Computed properties of NiRhAl2 (I-4m2)

NiRhAl2 was modelled from NiCuAl2 (Imm2) by replacing Cu by Rh.

We optimised the atoms and lattice with plane-wave r2SCAN in our DFT code, keeping the symmetry. For comparison we relaxed it with the hybrid HSE06 (our DFT code), PBEsol (our DFT code) and the machine-learned potential MACE-MPA-0.

Computing times, on virtual CPUs of a shared AMD EPYC server
Method | k-points | One run
r2SCAN (our DFT code) | 10×10×10 | 30 s on 1 CPU
r2SCAN (GPAW) | 10×10×10 | not given
PBEsol (our DFT code) | 10×10×10 | 27 s on 1 CPU
r2SCAN+rVV10 (our DFT code) | 10×10×10 | 26 s on 1 CPU
HSEsol (our DFT code) | 8×8×8 | 53 s on 2 CPUs
HSE06 (our DFT code) | 8×8×8 | 56 s on 2 CPUs
MACE-MPA-0 | n/a | under 1 s on 1 CPU
One run is the wall time to compute the 4-atom cell from scratch, at fixed geometry with those k-points, plus any analysis of its bands, orbitals and charges, which differs between methods.

A machine-learned potential finds that this structure, once disturbed, distorts and gains at least 74 meV per atom. The properties listed below are for a state with no moment on Ni. The Fermi velocity is from interpolated bands, which at times puts it 10 to 20% too low. HSE06 tends to make a metal's bands too wide and its moments too large, so a GGA is often nearer to measurement. The density of states is a broadened average over interpolated bands, and can be 20% or more from the value at the Fermi level itself.

Tetragonal, I-4m2 (No. 119), with a = 3.530 Å, c = 8.228 Å
Al 2b (0, 0, 1/2), 2d (1/2, 0, 1/4)
Ni 2a (0, 0, 0)
Rh 2c (0, 1/2, 1/4)

At 0 K, PBEsol finds almost no stiffness against one strain, though the hybrid HSEsol in our DFT code finds no imaginary vibration at the zone centre.

Property | Method and value
Formation energy (eV/atom) | r2SCAN gives −0.718, HSE06 gives −0.820, PBEsol gives −0.692, MACE-MPA-0 gives −0.693
Volume per atom (Å³) | r2SCAN gives 12.82, HSE06 gives 12.77, PBEsol gives 12.76, MACE-MPA-0 gives 13.07
Density of states at E_F (states/eV per atom) | r2SCAN gives 0.47, HSE06 gives 0.32, PBEsol gives 0.49
Highest phonon at Γ (cm⁻¹) | HSE06 gives 359, PBEsol gives 369, MACE-MPA-0 gives 326
Mean Fermi velocity (10⁵ m/s) | r2SCAN gives 4.9, HSE06 gives 6.8, PBEsol gives 4.7

It has no band gap in r2SCAN, and the states at the Fermi level are mainly Ni d and Rh d. It has none in HSEsol or HSE06 either.